Relaxed structures: GeSi3C

Biaxial strain was applied to GeSi3C in the (001) plane. Positive strain is tensile. Indices refer to the conventional cell of the ordered crystal (Cm). The atoms and the rest of the lattice relaxed, so that the only stress is the imposed one.

GeSi3C (Cm), +1% biaxial strain in the (001) plane, relaxed in PBEsol:
10
Lattice="-3.5822 -0.0001 0 0 1.3992 -4.8642 1.7902 -9.3806 -0.0162" pbc="T T T"
Si -1.791 -2.459 -4.358
C -0.001 -6.177 -4.324
Si -0.001 -7.988 -3.754
C 0 -2.843 -3.458
Ge -0.001 -4.793 -2.854
Si 0 0.643 -2.477
Si 0 -1.658 -1.961
Si -1.792 -5.17 -1.408
Ge -1.792 -7.383 -0.536
Si -1.791 -1.73 -0.488

GeSi3C (Cm), +2% biaxial strain in the (001) plane, relaxed in PBEsol:
10
Lattice="-3.6177 -0.0001 0 0 1.4044 -4.8268 1.808 -9.4735 -0.0332" pbc="T T T"
C -0.001 -6.248 -4.302
Si -1.809 -2.491 -4.334
Si -0.001 -8.069 -3.739
C 0 -2.877 -3.437
Ge 0 -4.843 -2.841
Si 0 0.641 -2.464
Si 0 -1.676 -1.947
Si -1.809 -5.229 -1.409
Ge -1.81 -7.457 -0.548
Si -1.809 -1.746 -0.486

GeSi3C (Cm), +3% biaxial strain in the (001) plane, relaxed in PBEsol:
10
Lattice="-3.6532 -0.0001 0 0 1.4091 -4.789 1.8257 -9.5664 -0.0515" pbc="T T T"
C -0.001 -6.32 -4.282
Si -1.827 -2.523 -4.309
Si -0.001 -8.151 -3.725
C 0 -2.912 -3.416
Ge 0 -4.894 -2.828
Si 0 0.641 -2.45
Si 0 -1.695 -1.935
Si -1.827 -5.287 -1.41
Ge -1.827 -7.531 -0.56
Si -1.827 -1.762 -0.484

GeSi3C (Cm), +3% biaxial strain in the (001) plane, other dimensions held, relaxed in PBEsol:
10
Lattice="-3.6532 -0.0001 0 -0.0001 1.4357 -4.9038 1.8257 -9.5663 0.0003" pbc="T T T"
Si -1.827 -2.5 -4.396
C -0.001 -6.301 -4.339
Si -0.001 -8.14 -3.766
C 0 -2.89 -3.47
Ge -0.001 -4.881 -2.861
Si 0 0.666 -2.508
Si 0 -1.677 -1.969
Si -1.827 -5.278 -1.413
Ge -1.827 -7.528 -0.527
Si -1.827 -1.766 -0.496
